Computed properties of Sr6AlSb2 (P-62m)

The starting structure is a calculated one from the Alexandria database (agm002252800).

How was it computed?
Quantum ESPRESSO relaxed the cell in PBEsol, with PseudoDojo 0.4.1 norm-conserving PBEsol pseudopotentials, cutoffs of 80 Ry for the orbitals and 320 Ry for the density, and Gaussian smearing of 0.1 eV. A copy was also relaxed with the machine-learned potential PET-OMat-S.

Computing times, on virtual CPUs of a shared Intel Xeon server
Method | k-points | One run
PBEsol (Quantum ESPRESSO) | 5×5×7 | 2.7 min on 8 CPUs
r2SCAN (VASP) | 5×5×7 | not given
PET-OMat-S | n/a | under 1 s on 1 CPU
One run is the wall time to compute the 9-atom cell from scratch, at fixed geometry with those k-points, plus any analysis of its bands, orbitals and charges, which differs between methods.

The density of states is a broadened average over interpolated bands, and can be 20% or more from the value at the Fermi level itself.

What does the calculation predict?
Formation energy (eV/atom): PBEsol gives −0.616, PET-OMat-S gives −0.613
Volume per atom (Å³): PBEsol gives 36.31, PET-OMat-S gives 38.15
Bulk modulus (GPa): PET-OMat-S gives 27
Density of states at E_F (states/eV per atom): PBEsol gives 0.85
Highest phonon at Γ (cm⁻¹): PET-OMat-S gives 191

It has no band gap in PBEsol, and the states at the Fermi level are mainly Sr d.

What is known of its stability?
At 0 K, PBEsol in the program GPAW finds no imaginary vibration at the zone centre.

Where are the atoms?
The crystal is hexagonal (P-62m). Its primitive cell in POSCAR format:
Sr6AlSb2
1.0
8.6172 0 0
-4.3086 7.4627 0
0 0 5.0817
Al Sr Sb
1 6 2
Direct
0 0 0
0.4153 0 0
0.5847 0.5847 0
0 0.4153 0
0.7476 0 0.5
0.2524 0.2524 0.5
0 0.7476 0.5
0.3333 0.6667 0.5
0.6667 0.3333 0.5